Relaxed structures: RbCrI3

In RbCrI3, the spins of the Cr atoms were started parallel, alternating in sign from one plane of Cr to the next, or absent. The atoms, the lattice and the sizes of the moments relaxed in each state.

RbCrI3 (C2/m), spins ferromagnetic, relaxed in PBEsol (VASP):
{"group": "C2/m", "cell": {"a": 13.633, "b": 7.876, "c": 6.718, "beta": 94.66}, "sites": [["Cr", "2a", 0, 0, 0], ["Cr", "2c", 0, 0, 0.5], ["I", "4i", 0.1661, 0, 0.7844], ["I", "8j", 0.0837, 0.2478, 0.2676], ["Rb", "4i", 0.1634, 0.5, 0.748]]}

RbCrI3 (C2/m), spins alternating (001) planes, relaxed in PBEsol (VASP):
{"group": "C2/m", "cell": {"a": 13.673, "b": 7.849, "c": 6.736, "beta": 93.11}, "sites": [["Cr", "2a", 0, 0, 0], ["Cr", "2c", 0, 0, 0.5], ["I", "4i", 0.1702, 0, 0.7998], ["I", "8j", 0.0807, 0.2458, 0.2721], ["Rb", "4i", 0.1677, 0.5, 0.7409]]}

RbCrI3 (C2/m), no spin, relaxed in PBEsol (VASP):
{"group": "C2/m", "cell": {"a": 13.361, "b": 7.714, "c": 6.42, "beta": 90.32}, "sites": [["Cr", "2a", 0, 0, 0], ["Cr", "2c", 0, 0, 0.5], ["I", "4i", 0.1592, 0, 0.7519], ["I", "8j", 0.0796, 0.2388, 0.251], ["Rb", "4i", 0.1667, 0.5, 0.75]]}
